Magnetic moments of W6Co6B (Fd-3m)

The starting structure is that of W6Ni6C (Fd-3m), with Ni replaced by Co, and C replaced by B.

VASP relaxed the atoms and the lattice in PBE, with PBE PAW potentials (B, Co, W_sv), a 520 eV cutoff, Gaussian smearing of 0.1 eV and 4×4×4 k-points along the computed cell's own vectors. The spins are collinear and spin–orbit coupling is left out, so no moment has an orbital part. An atom's moment is the part within a sphere round it, so the atoms' moments needn't add up to the cell's. In a test, a search of spin orders like the one below ended with antiparallel spins for three in four known antiferromagnets, and with parallel ones for seven in eight ferromagnets.

Computing times, on virtual CPUs of a shared Intel Xeon server
Method | k-points | Work | Runs | Total CPU time
PBE (VASP) | 4×4×4 | 1 cell of 26 atoms, relaxed | 4 | 5.3 h
A total includes any relaxation, mostly from another method's geometry, and further runs for band edges, spin states, other properties or references, whose cells and meshes can differ.

The PBE formation energy is against the pure elements, each relaxed by the same method, and has no fitted corrections. In a test on known compounds, such values lay typically 0.05 eV per atom from measured enthalpies, and over 0.18 in one case of ten. It doesn't show whether the crystal is stable against other compounds.

Property | Method and value
Net spin moment of the 26-atom cell | PBE gives 0.04 μB
Formation energy | PBE gives −0.073 eV/atom
Volume | PBE gives 12.52 Å³ per atom

In PBE the state given has no atom with a moment of 0.1 μB or more, and no gap or one of under 0.1 eV. Its spins started with sizes of 2.5 μB on Co. The crystal was first relaxed from a start with parallel spins, and two other patterns of signs were then tried at that geometry. The first state is the one given. The nearest other had parallel spins, with a net moment of 1.51 μB for this cell, and lay within 1 meV per atom of Co of it, above or below. So small a difference leaves the true order open. The relaxation kept the symmetry of the atoms and their starting spins. Any distortions of under 0.02 Å were then averaged out.

The crystal is cubic, Fd-3m (No. 227, origin choice 1), with a = 10.919 Å. These and the sites are of the conventional cell, and the computed one has 26 atoms.

Element | Site | Position | Spin moment in PBE (μB)
B | 8a | 0, 0, 0 | 0.00
Co | 32e | 0.0829, 0.0829, 0.4171 | 0.00
Co | 16d | 0.1250, 0.1250, 0.6250 | 0.00
W | 48f | 0, 0, 0.2021 | 0.00